Relaxed structures: MgGa2As2

In MgGa2As2, every Mg atom was replaced by Zn, Ag or Hg. Each began in the structure of MgGa2As2, and the atoms and the lattice relaxed within its symmetry.

MgGa2As2 (Cmmm), unstable to distortion according to a learned potential, relaxed in r2SCAN:
{"group": "Cmmm", "cell": {"a": 3.779, "b": 19.559, "c": 2.774}, "sites": [["As", "4i", 0, 0.1957, 0], ["Ga", "4i", 0, 0.392, 0], ["Mg", "2a", 0, 0, 0]]}

ZnGa2As2 (Cmmm), unstable to distortion according to a learned potential, relaxed in LDA:
{"group": "Cmmm", "cell": {"a": 3.732, "b": 18.279, "c": 2.646}, "sites": [["As", "4i", 0, 0.198, 0], ["Ga", "4i", 0, 0.4027, 0], ["Zn", "2a", 0, 0, 0]]}

AgGa2As2 (Cmmm), unstable to distortion according to a learned potential, relaxed in LDA:
{"group": "Cmmm", "cell": {"a": 3.72, "b": 18.604, "c": 2.672}, "sites": [["Ag", "2a", 0, 0, 0], ["As", "4i", 0, 0.2, 0], ["Ga", "4i", 0, 0.4009, 0]]}

HgGa2As2 (Cmmm), unstable to distortion according to a learned potential, relaxed in r2SCAN:
{"group": "Cmmm", "cell": {"a": 3.828, "b": 19.671, "c": 2.764}, "sites": [["As", "4i", 0, 0.2016, 0], ["Ga", "4i", 0, 0.3914, 0], ["Hg", "2a", 0, 0, 0]]}

ZnGa2As2 (Cmmm), held on the lattice of MgGa2As2, relaxed in r2SCAN:
{"group": "Cmmm", "cell": {"a": 3.779, "b": 19.557, "c": 2.774}, "sites": [["As", "4i", 0, 0.199, 0], ["Ga", "4i", 0, 0.3983, 0], ["Zn", "2a", 0, 0, 0]]}

ZnGa2As2 (Cmmm), held on the lattice of MgGa2As2, relaxed in LDA:
{"group": "Cmmm", "cell": {"a": 3.727, "b": 19.269, "c": 2.721}, "sites": [["As", "4i", 0, 0.2001, 0], ["Ga", "4i", 0, 0.4008, 0], ["Zn", "2a", 0, 0, 0]]}
